Relaxed structures: MgZn3S2Te2

In MgZn3S2Te2, every Zn atom was replaced by Cd or Hg. Each began in the structure of MgZn3S2Te2, and the atoms and the lattice relaxed within its symmetry.

MgZn3S2Te2 (P3m1), relaxed in r2SCAN (VASP):
{"group": "P3m1", "cell": {"a": 4.128, "c": 13.403}, "sites": [["Mg", "1b", "1/3", "2/3", 0.2483], ["S", "1a", 0, 0, 0.1958], ["S", "1b", "1/3", "2/3", 0.4314], ["Te", "1a", 0, 0, 0.6763], ["Te", "1c", "2/3", "1/3", 0.9467], ["Zn", "1a", 0, 0, 0.022], ["Zn", "1a", 0, 0, 0.479], ["Zn", "1c", "2/3", "1/3", 0.7504]]}

MgZn3S2Te2 (P3m1), relaxed in PBE+D3(BJ) (SIESTA):
{"group": "P3m1", "cell": {"a": 4.151, "c": 13.457}, "sites": [["Mg", "1b", "1/3", "2/3", 0.2485], ["S", "1a", 0, 0, 0.1986], ["S", "1b", "1/3", "2/3", 0.4313], ["Te", "1a", 0, 0, 0.6742], ["Te", "1c", "2/3", "1/3", 0.9473], ["Zn", "1a", 0, 0, 0.0244], ["Zn", "1a", 0, 0, 0.4756], ["Zn", "1c", "2/3", "1/3", 0.7501]]}

MgHg3S2Te2 (P3m1), relaxed in r2SCAN (VASP):
{"group": "P3m1", "cell": {"a": 4.382, "c": 14.317}, "sites": [["Hg", "1a", 0, 0, 0.0302], ["Hg", "1a", 0, 0, 0.4717], ["Hg", "1c", "2/3", "1/3", 0.7517], ["Mg", "1b", "1/3", "2/3", 0.2493], ["S", "1a", 0, 0, 0.2092], ["S", "1b", "1/3", "2/3", 0.4199], ["Te", "1a", 0, 0, 0.6701], ["Te", "1c", "2/3", "1/3", 0.9479]]}

MgHg3S2Te2 (P3m1), relaxed in PBE+D3(BJ) (SIESTA):
{"group": "P3m1", "cell": {"a": 4.396, "c": 14.175}, "sites": [["Hg", "1a", 0, 0, 0.0323], ["Hg", "1a", 0, 0, 0.4672], ["Hg", "1c", "2/3", "1/3", 0.7504], ["Mg", "1b", "1/3", "2/3", 0.2481], ["S", "1a", 0, 0, 0.213], ["S", "1b", "1/3", "2/3", 0.4212], ["Te", "1a", 0, 0, 0.6688], ["Te", "1c", "2/3", "1/3", 0.9491]]}

MgCd3S2Te2 (P3m1), held on the lattice of MgZn3S2Te2, relaxed in PBE (VASP):
{"group": "P3m1", "cell": {"a": 4.171, "c": 13.532}, "sites": [["Cd", "1a", 0, 0, 0.0353], ["Cd", "1a", 0, 0, 0.4656], ["Cd", "1c", "2/3", "1/3", 0.7514], ["Mg", "1b", "1/3", "2/3", 0.2461], ["S", "1a", 0, 0, 0.216], ["S", "1b", "1/3", "2/3", 0.4204], ["Te", "1a", 0, 0, 0.666], ["Te", "1c", "2/3", "1/3", 0.9491]]}
